Monoclinic Sr2UCuAgS5 from first principles

This crystal was derived from Sr2UCu2S5 (C2/m) by replacing 50% of the Cu by Ag in an ordered pattern.

How was it computed?
The geometry is from PBEsol (VASP, 500 eV cutoff) under symmetry constraints. Single-point runs followed with the hybrid HSE06 (VASP).

Computing times, on virtual CPUs of a shared Intel Xeon server
Method | k-points | One run
PBEsol (VASP) | 6×6×6 | 3.2 min on 16 CPUs
r2SCAN (VASP) | 6×6×6 | 15 min on 16 CPUs
HSE06 (VASP) | 4×4×4 | 4 h on 16 CPUs
One run is the wall time to compute the 10-atom cell from scratch, at fixed geometry with those k-points, plus any analysis of its bands, orbitals and charges, which differs between methods.

The formation energy's elemental references include the S8 molecule. In compounds of U, Np and Pu the orbital moment opposes the spin and is usually the larger, so a spin moment doesn't compare with a measured moment. Spin-orbit coupling is left out of the properties listed below, though it is strong in a 5f shell. Spin-orbit coupling splits 5f bands by about 1 eV, so the gaps, masses and densities of states of a method without it are rough. PBEsol: Without a Hubbard U, the 5f levels lie too near the Fermi level, and PBEsol's volumes for magnetic 5f compounds are typically 4 to 5% below the measured ones. HSE06: A partly filled 5f shell can settle in one of several states, which need not be the lowest, nor the same in every cell. The spins were started parallel, and another order may lie lower.

Where are the atoms?
data_Sr2UCuAgS5
_symmetry_space_group_name_H-M 'Cm'
_symmetry_Int_Tables_number 8
_cell_length_a 13.098
_cell_length_b 3.945
_cell_length_c 9.505
_cell_angle_alpha 90
_cell_angle_beta 118.05
_cell_angle_gamma 90
loop_
_atom_site_label
_atom_site_fract_x
_atom_site_fract_y
_atom_site_fract_z
S1 0.4944 0 0.5108
S2 0.8371 0 0.6959
S3 0.1727 0 0.2884
S4 0.6097 0 0.9289
S5 0.3808 0 0.0584
Ag1 0.5732 0 0.3217
Cu1 0.4319 0 0.7012
Sr1 0.8351 0 0.2806
Sr2 0.1673 0 0.7176
U1 0.9979 0 0.9964

What does the calculation predict?
Band gap (eV): PBEsol gives 0.00, HSE06 gives 1.61
Formation energy (eV/atom): PBEsol gives −1.346
Spin moment per atom (μB): PBEsol gives 0.20, HSE06 gives 0.20
Volume per atom (Å³): PBEsol gives 21.67

It has no band gap in PBEsol.

What is known of its stability?
At 0 K, the machine-learned potential MACE-MPA-0 finds no imaginary vibration in a supercell of 80 atoms. Its PBEsol energy of mixing from Sr2UCu2S5 and Sr2UAg2S5 in the C2/m structure is +7 meV/atom.